VCrSe2 (P-4m2)

VCrSe2 was modelled from VCoSe2 (P-4m2) by replacing Co by Mn, then replacing Mn by Cr.

How was it computed?
The geometry is from rVV10 (our DFT code, 420 eV cutoff) under symmetry constraints.

Computing times, on virtual CPUs of a shared AMD EPYC server
Method | k-points | One run
rVV10 (our DFT code) | 11×11×3 | 45 s on 1 CPU
MS-B86bl (VASP) | 11×11×3 | not given
HSE06+D3(BJ) (VASP) | 6×6×2 | not given
PBEsol+DMFT (w2dynamics) | 14×14×8 | not given
One run is the wall time to compute the 8-atom cell from scratch, at fixed geometry with those k-points, plus any analysis of its bands, orbitals and charges, which differs between methods. DMFT's k-points and times are for primitive cells, which can have fewer atoms, and one run covers its bands and all the iterations of its loop.

rVV10: This metal's shear constants change too much with the k-mesh or smearing to give. The properties listed below are for a state with no moment on Cr. The density of states is a broadened average over interpolated bands, and can be 20% or more from the value at the Fermi level itself. The geometry comes from the rVV10 functional, which tends to make lattice constants too large, by up to about 3%.

Where are the atoms?
The crystal is tetragonal (P-4m2). Its 8-atom cell in POSCAR format:
VCrSe2
1.0
0 0 -3.5478
-3.5478 0 0
0 12.5088 0
V Cr Se
2 2 4
Direct
0.5 0.5 0
0.5 0.5 0.5
0 0 0
0 0 0.5
0 0.5 0.1398
0.5 0 0.3602
0 0.5 0.6398
0.5 0 0.8602

What does the calculation predict?
Method | Formation energy (eV/atom) | Volume per atom (Å³) | Density of states within 0.4 eV of E_F (states/eV per atom)
rVV10 | −0.426 | 19.68 | 0.29

It has no band gap in rVV10, and the states at the Fermi level are mainly Cr d and V d. r2SCAN+D3(BJ) in our DFT code has no result, as it relaxes the parent to another structure. r2SCAN+D3(BJ) in the program GPAW has no result, as it relaxes the parent to another structure. Dynamical mean-field theory (PBEsol+DMFT in w2dynamics; U = 4.5 eV and J = 0.7 eV on Cr d; U = 4.9 eV and J = 0.64 eV on V d; a static U of 3 eV on Se p) describes the paramagnet at 600 K. Such results depend on U and J, and some true Mott insulators stay metals. The paramagnet is a Fermi liquid. It has a mass enhancement of 1.3 and no large unscreened d moment.